Relaxed structures: Ti4GaSiC2

One point defect at a time was put into Ti4GaSiC2: Si-on-C antisite; Ga-on-Ti antisite (site 2 of 2); Ti-on-Ga antisite. The perfect cell has 32 atoms. Its lattice was held, and the atoms relaxed.

A neutral Si-on-C antisite in Ti4GaSiC2 (P-6m2), 32-atom cell, relaxed in r2SCAN (VASP):
{"group": "P3m1", "cell": {"a": 6.125, "c": 13.062}, "sites": [["C", "1b", "1/3", "2/3", 0.7454], ["C", "3d", 0.3338, 0.1669, 0.746], ["C", "3d", 0.3342, 0.1671, 0.255], ["Ga", "1a", 0, 0, 0.9913], ["Ga", "3d", 0.505, 0.0101, 0.9985], ["Si", "1b", "1/3", "2/3", 0.253], ["Si", "1c", "2/3", "1/3", 0.506], ["Si", "3d", 0.1594, 0.3188, 0.502], ["Ti", "1a", 0, 0, 0.3436], ["Ti", "1a", 0, 0, 0.6579], ["Ti", "1c", "2/3", "1/3", 0.1689], ["Ti", "1c", "2/3", "1/3", 0.8311], ["Ti", "3d", 0.0012, 0.5006, 0.6546], ["Ti", "3d", 0.1527, 0.3055, 0.158], ["Ti", "3d", 0.1675, 0.3349, 0.833], ["Ti", "3d", 0.5105, 0.0209, 0.3538]]}

A neutral Si-on-C antisite in Ti4GaSiC2 (P-6m2), 32-atom cell, relaxed in PBEsol (GPAW):
{"group": "P3m1", "cell": {"a": 6.073, "c": 13.018}, "sites": [["C", "1a", 0, 0, 0.7454], ["C", "3d", 0.0004, 0.5002, 0.7458], ["C", "3d", 0.0008, 0.5004, 0.2553], ["Ga", "1c", "2/3", "1/3", 0.9906], ["Ga", "3d", 0.1702, 0.3404, 0.9986], ["Si", "1a", 0, 0, 0.2523], ["Si", "1b", "1/3", "2/3", 0.5063], ["Si", "3d", 0.3433, 0.1717, 0.502], ["Ti", "1b", "1/3", "2/3", 0.169], ["Ti", "1b", "1/3", "2/3", 0.8313], ["Ti", "1c", "2/3", "1/3", 0.3442], ["Ti", "1c", "2/3", "1/3", 0.6575], ["Ti", "3d", 0.1661, 0.3323, 0.6551], ["Ti", "3d", 0.1773, 0.3547, 0.3536], ["Ti", "3d", 0.3319, 0.1659, 0.8326], ["Ti", "3d", 0.3631, 0.1815, 0.1581]]}

A neutral Ga-on-Ti antisite (site 2 of 2) in Ti4GaSiC2 (P-6m2), 32-atom cell, relaxed in r2SCAN (VASP):
{"group": "P3m1", "cell": {"a": 6.125, "c": 13.062}, "sites": [["C", "1c", "2/3", "1/3", 0.254], ["C", "1c", "2/3", "1/3", 0.7451], ["C", "3d", 0.1669, 0.3338, 0.7454], ["C", "3d", 0.1698, 0.3396, 0.257], ["Ga", "1a", 0, 0, 0.1632], ["Ga", "1b", "1/3", "2/3", 0.0009], ["Ga", "3d", 0.3406, 0.1703, 0.9985], ["Si", "1a", 0, 0, 0.4998], ["Si", "3d", 0.5001, 0.0003, 0.4998], ["Ti", "1a", 0, 0, 0.8307], ["Ti", "1b", "1/3", "2/3", 0.3475], ["Ti", "1b", "1/3", "2/3", 0.655], ["Ti", "3d", 0.0007, 0.5004, 0.168], ["Ti", "3d", 0.0008, 0.5004, 0.833], ["Ti", "3d", 0.3315, 0.1658, 0.3445], ["Ti", "3d", 0.3338, 0.1669, 0.6551]]}

A neutral Ga-on-Ti antisite (site 2 of 2) in Ti4GaSiC2 (P-6m2), 32-atom cell, relaxed in PBEsol (GPAW):
{"group": "P3m1", "cell": {"a": 6.073, "c": 13.018}, "sites": [["C", "1c", "2/3", "1/3", 0.2544], ["C", "1c", "2/3", "1/3", 0.7452], ["C", "3d", 0.1669, 0.3338, 0.7452], ["C", "3d", 0.1702, 0.3404, 0.2576], ["Ga", "1a", 0, 0, 0.1611], ["Ga", "1b", "1/3", "2/3", 0.0009], ["Ga", "3d", 0.3423, 0.1712, 0.998], ["Si", "1a", 0, 0, 0.4999], ["Si", "3d", 0.5006, 0.0011, 0.4999], ["Ti", "1a", 0, 0, 0.8307], ["Ti", "1b", "1/3", "2/3", 0.3479], ["Ti", "1b", "1/3", "2/3", 0.655], ["Ti", "3d", 0.001, 0.5005, 0.8326], ["Ti", "3d", 0.0011, 0.5006, 0.1685], ["Ti", "3d", 0.3315, 0.1658, 0.3444], ["Ti", "3d", 0.3339, 0.167, 0.6554]]}

A neutral Ti-on-Ga antisite in Ti4GaSiC2 (P-6m2), 32-atom cell, relaxed in r2SCAN (VASP):
{"group": "P-6m2", "cell": {"a": 6.125, "c": 13.062}, "sites": [["C", "2i", "2/3", "1/3", 0.257], ["C", "6n", 0.1666, 0.3331, 0.2574], ["Ga", "3j", 0.3462, 0.1731, 0], ["Si", "1b", 0, 0, 0.5], ["Si", "3k", 0.5028, 0.0055, 0.5], ["Ti", "1c", "1/3", "2/3", 0], ["Ti", "2g", 0, 0, 0.1651], ["Ti", "2h", "1/3", "2/3", 0.3483], ["Ti", "6n", 0.0012, 0.5006, 0.17], ["Ti", "6n", 0.332, 0.166, 0.3463]]}

A neutral Ti-on-Ga antisite in Ti4GaSiC2 (P-6m2), 32-atom cell, relaxed in PBEsol (GPAW):
{"group": "P-6m2", "cell": {"a": 6.073, "c": 13.018}, "sites": [["C", "2i", "2/3", "1/3", 0.2564], ["C", "6n", 0.1666, 0.3332, 0.2565], ["Ga", "3j", 0.3431, 0.1716, 0], ["Si", "1b", 0, 0, 0.5], ["Si", "3k", 0.5017, 0.0035, 0.5], ["Ti", "1c", "1/3", "2/3", 0], ["Ti", "2g", 0, 0, 0.1654], ["Ti", "2h", "1/3", "2/3", 0.3472], ["Ti", "6n", 0.0004, 0.5002, 0.1692], ["Ti", "6n", 0.3322, 0.1661, 0.3458]]}
